Relaxed structures: AuAg9In2

Shear strain was applied to AuAg9In2 between [001] and [010]. The strain is the decrease of the right angle between them, in hundredths of a radian. Indices refer to the conventional cell of the ordered crystal (Cmmm). On the cubic axes of the simpler crystal in which In and Au aren't told apart, [001] is of the type <100> and [010] is of the type <110>. Only the atoms relaxed in the strained cells.

AuAg9In2 (Cmmm), relaxed in LAK (VASP):
{"group": "Cmmm", "cell": {"a": 6.036, "b": 18.313, "c": 4.353}, "sites": [["Ag", "2b", 0, 0.5, 0], ["Ag", "4f", 0.25, 0.25, 0.5], ["Ag", "4i", 0, 0.1644, 0], ["Ag", "8q", 0.2476, 0.0818, 0.5], ["Au", "2a", 0, 0, 0], ["In", "4i", 0, 0.3345, 0]]}

AuAg9In2 (Cmmm), +1.12% shear strain between [001] and [010], relaxed in PBE (VASP):
{"group": "C2/m", "cell": {"a": 17.868, "b": 5.884, "c": 4.246, "beta": 90.64}, "sites": [["Ag", "2b", 0, 0.5, 0], ["Ag", "4f", 0.25, 0.25, 0.5], ["Ag", "4i", 0.1648, 0, 0.0004], ["Ag", "8j", 0.0819, 0.2472, 0.5003], ["Au", "2a", 0, 0, 0], ["In", "4i", 0.1648, 0.5, 0.0004]]}

AuAg9In2 (Cmmm), +2.25% shear strain between [001] and [010], relaxed in PBE (VASP):
{"group": "C2/m", "cell": {"a": 17.869, "b": 5.884, "c": 4.246, "beta": 91.29}, "sites": [["Ag", "2b", 0, 0.5, 0], ["Ag", "4f", 0.25, 0.25, 0.5], ["Ag", "4i", 0.1648, 0, 0.0008], ["Ag", "8j", 0.0819, 0.2472, 0.5007], ["Au", "2a", 0, 0, 0], ["In", "4i", 0.1648, 0.5, 0.0007]]}

AuAg9In2 (Cmmm), +3.38% shear strain between [001] and [010], relaxed in PBE (VASP):
{"group": "C2/m", "cell": {"a": 17.87, "b": 5.884, "c": 4.246, "beta": 91.94}, "sites": [["Ag", "2b", 0, 0.5, 0], ["Ag", "4f", 0.25, 0.25, 0.5], ["Ag", "4i", 0.1648, 0, 0.0014], ["Ag", "8j", 0.0818, 0.2472, 0.501], ["Au", "2a", 0, 0, 0], ["In", "4i", 0.1648, 0.5, 0.0009]]}

AuAg9In2 (Cmmm), +3.38% shear strain between [001] and [010], relaxed in LAK (VASP):
{"group": "C2/m", "cell": {"a": 18.314, "b": 6.035, "c": 4.355, "beta": 91.94}, "sites": [["Ag", "2b", 0, 0.5, 0], ["Ag", "4f", 0.25, 0.25, 0.5], ["Ag", "4i", 0.1645, 0, 0.0007], ["Ag", "8j", 0.0816, 0.2477, 0.5003], ["Au", "2a", 0, 0, 0], ["In", "4i", 0.1656, 0.5, 0]]}
